Relaxed structures: AgAuGa2Se4

In AgAuGa2Se4, a fraction x of the Ga atoms was replaced by Al. Every composition used one cell of 8 atoms with 2 of these sites, and the atoms and the lattice relaxed.

AgAuGa2Se4 (I-4), relaxed in HISS+SOC:
{"group": "I-4", "cell": {"a": 5.928, "c": 11.096}, "sites": [["Ag", "2a", 0, 0, 0], ["Au", "2d", 0, 0.5, 0.75], ["Ga", "2b", 0, 0, 0.5], ["Ga", "2c", 0, 0.5, 0.25], ["Se", "8g", 0.2193, 0.2472, 0.3736]]}

AgAuAlGaSe4 (I-4), unstable to distortion according to a learned potential, relaxed in PBEsol:
{"group": "I-4", "cell": {"a": 5.881, "c": 11.131}, "sites": [["Ag", "2a", 0, 0, 0], ["Al", "2b", 0, 0, 0.5], ["Au", "2d", 0, 0.5, 0.75], ["Ga", "2c", 0, 0.5, 0.25], ["Se", "8g", 0.2254, 0.2478, 0.3753]]}

AgAuAlGaSe4 (I-4), unstable to distortion according to a learned potential, relaxed in r2SCAN+rVV10:
{"group": "I-4", "cell": {"a": 5.934, "c": 10.985}, "sites": [["Ag", "2a", 0, 0, 0], ["Al", "2b", 0, 0, 0.5], ["Au", "2d", 0, 0.5, 0.75], ["Ga", "2c", 0, 0.5, 0.25], ["Se", "8g", 0.2197, 0.2475, 0.3752]]}

AgAuAlGaSe4 (I-4), unstable to distortion according to a learned potential, relaxed in HSE06:
{"group": "I-4", "cell": {"a": 5.962, "c": 11.112}, "sites": [["Ag", "2a", 0, 0, 0], ["Al", "2b", 0, 0, 0.5], ["Au", "2d", 0, 0.5, 0.75], ["Ga", "2c", 0, 0.5, 0.25], ["Se", "8g", 0.2181, 0.2466, 0.375]]}

AgAuAlGaSe4 (I-4), unstable to distortion according to a learned potential, relaxed in HISS+SOC:
{"group": "I-4", "cell": {"a": 5.926, "c": 11.059}, "sites": [["Ag", "2a", 0, 0, 0], ["Al", "2b", 0, 0, 0.5], ["Au", "2d", 0, 0.5, 0.75], ["Ga", "2c", 0, 0.5, 0.25], ["Se", "8g", 0.2171, 0.2465, 0.3744]]}

AgAuAl2Se4 (I-4), unstable to distortion according to a learned potential, relaxed in HISS+SOC:
{"group": "I-4", "cell": {"a": 5.915, "c": 11.056}, "sites": [["Ag", "2a", 0, 0, 0], ["Al", "2b", 0, 0, 0.5], ["Al", "2c", 0, 0.5, 0.25], ["Au", "2d", 0, 0.5, 0.75], ["Se", "8g", 0.2148, 0.2475, 0.3737]]}
